Relaxed structures: BiOCl

In a sheet of BiOCl, a fraction x of the Bi atoms was replaced by Y. Every composition used one cell of 12 atoms with 4 of these sites, and the atoms and the in-plane lattice relaxed.

A sheet of BiOCl, relaxed in PBEsol (GPAW):
12
Lattice="-3.8417 3.8417 0 -3.8417 -3.8417 0 0 0 18.1974" pbc="T T F"
Cl -5.763 0 6.459
Cl -1.921 0 6.459
Bi -3.842 -1.921 7.825
Bi -3.842 1.921 7.825
O -1.921 -1.921 9.099
O -3.842 0 9.099
O 0 0 9.099
O -1.921 1.921 9.099
Bi -5.763 0 10.373
Bi -1.921 0 10.373
Cl -3.842 -1.921 11.738
Cl -3.842 1.921 11.738

A sheet of YBi3O4Cl4, relaxed in PBEsol (GPAW):
12
Lattice="-3.8161 3.8161 0 -3.8161 -3.8161 0 0 0 18.3302" pbc="T T F"
Cl -5.724 0 6.526
Cl -1.908 0 6.519
Bi -3.816 -1.908 7.906
Bi -3.816 1.908 7.906
O -5.724 -1.895 9.189
O -7.619 0 9.189
O -3.829 0 9.189
O -5.724 1.895 9.189
Y -5.724 0 10.378
Bi -1.908 0 10.404
Cl -3.816 -1.908 11.792
Cl -3.816 1.908 11.792

A sheet of YBiO2Cl2, relaxed in PBEsol (GPAW):
12
Lattice="-3.7921 3.7921 0 -3.7882 -3.7882 0 0 0 18.2826" pbc="T T F"
Cl -5.685 0.003 6.517
Cl -1.895 0.001 6.511
Bi -3.789 -1.893 7.912
Y -3.791 1.897 7.948
O -3.802 0.013 9.141
O -5.675 1.887 9.141
O -1.907 1.907 9.141
O -3.781 3.781 9.141
Y -5.685 0.003 10.335
Bi -1.895 0.001 10.371
Cl -3.789 -1.893 11.771
Cl -3.791 1.897 11.765

A sheet of Y3BiO4Cl4, relaxed in PBEsol (GPAW):
12
Lattice="-3.7624 3.7624 0 -3.7624 -3.7624 0 0 0 18.235" pbc="T T F"
Cl -5.644 0 6.488
Cl -1.881 0 6.488
Y -3.762 -1.881 7.944
Bi -3.762 1.881 7.897
O -3.762 -3.752 9.141
O -5.633 -1.881 9.141
O -1.891 -1.881 9.141
O -3.762 -0.01 9.141
Y -5.644 0 10.281
Y -1.881 0 10.281
Cl -3.762 -1.881 11.73
Cl -3.762 1.881 11.739

A sheet of YOCl, relaxed in PBEsol (GPAW):
12
Lattice="-3.7333 3.7333 0 -3.7333 -3.7333 0 0 0 18.1875" pbc="T T F"
Cl -5.6 0 6.476
Cl -1.867 0 6.476
Y -3.733 -1.867 7.944
Y -3.733 1.867 7.944
O -1.867 -1.867 9.094
O -3.733 0 9.094
O 0 0 9.094
O -1.867 1.867 9.094
Y -5.6 0 10.244
Y -1.867 0 10.244
Cl -3.733 -1.867 11.711
Cl -3.733 1.867 11.711
